Relaxed structures: NbSiC2

Films of NbSiC2 with (100) faces were cut to different thicknesses. Each has the bulk's composition, and bare surfaces. Indices refer to the conventional cell of the ordered crystal (Pmn21). The in-plane lattice was held at the bulk's, and all atoms relaxed.

NbSiC2 (Pmn21), relaxed in r2SCAN+D3(BJ)-ATM:
{"group": "Pmn2_1", "cell": {"a": 3.175, "b": 6.812, "c": 4.471}, "sites": [["C", "2a", 0, 0.1535, 0.0282], ["C", "2a", 0, 0.6035, 0.9843], ["Nb", "2a", 0, 0.8709, 0.2357], ["Si", "2a", 0, 0.389, 0.2518]]}

The (100) surface of NbSiC2 (Pmn21), 4.8 Å film, relaxed in r2SCAN:
12
Lattice="6.824 0 0 0 4.4863 0 0 0 16.1677" pbc="T T F"
C 0.951 0.19 6.434
C 4.214 0 6.544
Nb 5.928 1.033 6.589
Si 2.61 0.84 6.834
C 2.71 2.255 8.084
C 5.855 2.471 8.084
Nb 0.897 3.443 8.084
Si 4.213 3.407 8.084
Si 2.61 0.84 9.334
C 4.214 0 9.624
Nb 5.928 1.033 9.579
C 0.951 0.19 9.734

The (100) surface of NbSiC2 (Pmn21), 4.8 Å film, relaxed in PBEsol:
12
Lattice="6.8039 0 0 0 4.4654 0 0 0 16.1677" pbc="T T F"
C 0.943 0.182 6.431
C 4.207 0.001 6.538
Nb 5.917 1.028 6.599
Si 2.601 0.838 6.829
C 2.693 2.251 8.084
C 5.845 2.463 8.084
Nb 0.888 3.423 8.084
Si 4.2 3.393 8.084
Si 2.601 0.838 9.339
C 4.207 0.001 9.629
Nb 5.917 1.028 9.569
C 0.943 0.182 9.736

The (100) surface of NbSiC2 (Pmn21), 4.8 Å film, relaxed in r2SCAN+D3(BJ)-ATM:
12
Lattice="6.8118 0 0 0 4.4728 0 0 0 16.1677" pbc="T T F"
C 0.949 0.189 6.432
C 4.207 4.47 6.541
Nb 5.918 1.034 6.585
Si 2.605 0.837 6.834
C 2.706 2.249 8.084
C 5.845 2.463 8.084
Nb 0.895 3.432 8.084
Si 4.206 3.398 8.084
Si 2.605 0.837 9.334
Nb 5.918 1.034 9.582
C 4.207 4.47 9.627
C 0.949 0.189 9.736

The (100) surface of NbSiC2 (Pmn21), 6.3 Å film, relaxed in r2SCAN:
16
Lattice="6.824 0 0 0 4.4863 0 0 0 17.7516" pbc="T T F"
C 1.027 0.164 6.529
Nb 5.958 0.961 6.548
C 4.179 0.027 6.565
Si 2.63 0.905 6.819
C 5.811 2.405 7.976
Si 4.199 3.408 8.034
C 2.706 2.236 8.099
Nb 0.847 3.354 8.099
Nb 5.977 1.111 9.653
Si 2.625 1.165 9.717
C 4.118 4.479 9.652
C 1.013 0.162 9.776
Si 4.194 3.148 10.933
C 2.645 2.27 11.187
C 5.797 2.407 11.223
Nb 0.866 3.205 11.204

The (100) surface of NbSiC2 (Pmn21), 6.3 Å film, relaxed in PBEsol:
16
Lattice="6.8039 0 0 0 4.4654 0 0 0 17.7516" pbc="T T F"
C 0.999 0.153 6.52
C 4.178 0.029 6.558
Nb 5.945 0.976 6.556
Si 2.612 0.881 6.84
C 5.795 2.399 7.988
Si 4.183 3.394 8.04
C 2.691 2.231 8.103
Nb 0.85 3.332 8.105
Nb 5.954 1.099 9.647
C 4.113 4.463 9.649
Si 2.621 1.161 9.712
C 1.008 0.167 9.763
Si 4.192 3.114 10.912
C 2.626 2.262 11.193
C 5.805 2.386 11.232
Nb 0.859 3.209 11.195

The (100) surface of NbSiC2 (Pmn21), 6.3 Å film, relaxed in r2SCAN+D3(BJ)-ATM:
16
Lattice="6.8118 0 0 0 4.4728 0 0 0 17.7516" pbc="T T F"
C 1.024 0.164 6.526
Nb 5.946 0.963 6.547
C 4.171 0.024 6.563
Si 2.625 0.902 6.819
C 5.799 2.397 7.981
Si 4.192 3.398 8.036
C 2.702 2.228 8.101
Nb 0.847 3.343 8.097
Nb 5.965 1.106 9.654
Si 2.62 1.162 9.716
C 4.11 4.465 9.651
C 1.013 0.16 9.77
Si 4.186 3.139 10.932
C 2.64 2.26 11.188
C 5.787 2.401 11.226
Nb 0.866 3.199 11.205

The (100) surface of NbSiC2 (Pmn21), 7.9 Å film, relaxed in r2SCAN:
20
Lattice="6.824 0 0 0 4.4863 0 0 0 19.3354" pbc="T T F"
C 1.016 0.19 6.425
Nb 5.945 0.989 6.547
C 4.202 0.009 6.582
Si 2.633 0.883 6.82
Nb 0.844 3.406 7.995
C 2.699 2.228 8.103
C 5.824 2.385 8.05
Si 4.194 3.383 8.059
C 1.035 0.133 9.668
Nb 5.897 1.003 9.668
Si 2.627 1.158 9.668
C 4.106 4.41 9.668
C 2.699 2.228 11.233
C 5.824 2.385 11.285
Nb 0.844 3.406 11.341
Si 4.194 3.383 11.277
Si 2.633 0.883 12.516
C 4.202 0.009 12.754
Nb 5.945 0.989 12.788
C 1.016 0.19 12.91

The (100) surface of NbSiC2 (Pmn21), 7.9 Å film, relaxed in PBEsol:
20
Lattice="6.8039 0 0 0 4.4654 0 0 0 19.3354" pbc="T T F"
C 1 0.166 6.431
C 4.201 0.016 6.577
Nb 5.941 0.988 6.561
Si 2.617 0.865 6.843
Nb 0.84 3.381 8.018
C 2.685 2.229 8.105
C 5.808 2.371 8.061
Si 4.182 3.374 8.064
C 1.03 0.144 9.668
Nb 5.882 1.005 9.668
Si 2.621 1.162 9.668
C 4.096 4.401 9.668
C 2.685 2.229 11.231
C 5.808 2.371 11.275
Nb 0.84 3.381 11.318
Si 4.182 3.374 11.271
Si 2.617 0.865 12.493
C 4.201 0.016 12.759
Nb 5.941 0.988 12.775
C 1 0.166 12.905

The (100) surface of NbSiC2 (Pmn21), 7.9 Å film, relaxed in r2SCAN+D3(BJ)-ATM:
20
Lattice="6.8118 0 0 0 4.4728 0 0 0 19.3354" pbc="T T F"
C 1.013 0.189 6.426
Nb 5.934 0.989 6.549
C 4.194 0.007 6.582
Si 2.628 0.879 6.823
Nb 0.843 3.394 7.998
C 2.695 2.221 8.106
C 5.813 2.379 8.056
Si 4.186 3.373 8.061
C 1.034 0.133 9.668
Nb 5.887 0.998 9.668
Si 2.622 1.155 9.668
C 4.097 4.397 9.668
C 2.695 2.221 11.23
C 5.813 2.379 11.28
Nb 0.843 3.394 11.337
Si 4.186 3.373 11.274
Si 2.628 0.879 12.512
C 4.194 0.007 12.753
Nb 5.934 0.989 12.787
C 1.013 0.189 12.909

The (100) surface of NbSiC2 (Pmn21), 9.5 Å film, relaxed in r2SCAN:
24
Lattice="6.824 0 0 0 4.4863 0 0 0 20.9193" pbc="T T F"
C 0.979 0.186 6.425
C 4.171 0.008 6.581
Nb 5.916 0.995 6.551
Si 2.597 0.86 6.86
C 5.81 2.435 8.018
Nb 0.846 3.407 8.012
C 2.676 2.223 8.126
Si 4.162 3.386 8.063
Nb 5.911 1.018 9.572
C 0.995 0.133 9.719
Si 2.624 1.128 9.681
C 4.097 4.41 9.679
C 2.727 2.167 11.24
C 5.829 2.376 11.201
Si 4.2 3.371 11.239
Nb 0.913 3.262 11.347
C 4.148 4.466 12.793
C 1.014 0.192 12.901
Si 2.663 1.143 12.857
Nb 5.978 1.164 12.908
Si 4.227 3.103 14.059
C 2.653 2.251 14.338
Nb 0.908 3.238 14.368
C 5.845 2.429 14.494

The (100) surface of NbSiC2 (Pmn21), 9.5 Å film, relaxed in PBEsol:
24
Lattice="6.8039 0 0 0 4.4654 0 0 0 20.9193" pbc="T T F"
C 0.96 0.166 6.435
C 4.165 0.013 6.58
Nb 5.907 0.993 6.573
Si 2.579 0.842 6.884
C 5.792 2.421 8.035
Nb 0.837 3.381 8.035
C 2.658 2.222 8.132
Si 4.147 3.375 8.071
Nb 5.897 1.016 9.586
C 0.993 0.135 9.723
Si 2.617 1.13 9.684
C 4.089 4.4 9.678
C 2.715 2.167 11.241
C 5.811 2.367 11.197
Si 4.186 3.363 11.235
Nb 0.907 3.249 11.333
Si 2.657 1.142 12.848
C 4.146 4.455 12.787
C 1.012 0.188 12.884
Nb 5.967 1.148 12.884
Si 4.225 3.075 14.036
C 2.639 2.246 14.339
Nb 0.897 3.226 14.347
C 5.844 2.399 14.485

The (100) surface of NbSiC2 (Pmn21), 9.5 Å film, relaxed in r2SCAN+D3(BJ)-ATM:
24
Lattice="6.8118 0 0 0 4.4728 0 0 0 20.9193" pbc="T T F"
C 0.976 0.186 6.428
C 4.164 0.005 6.584
Nb 5.905 0.996 6.554
Si 2.593 0.857 6.865
C 5.799 2.428 8.027
Nb 0.845 3.396 8.016
C 2.672 2.216 8.131
Si 4.154 3.376 8.068
Nb 5.9 1.014 9.577
C 0.995 0.134 9.719
Si 2.62 1.125 9.682
C 4.088 4.397 9.681
C 2.724 2.16 11.239
C 5.817 2.37 11.2
Si 4.192 3.361 11.237
Nb 0.912 3.25 11.342
C 4.139 4.452 12.789
C 1.012 0.191 12.892
Si 2.658 1.14 12.852
Nb 5.967 1.159 12.903
Si 4.219 3.093 14.055
C 2.647 2.242 14.335
Nb 0.907 3.232 14.365
C 5.836 2.422 14.492
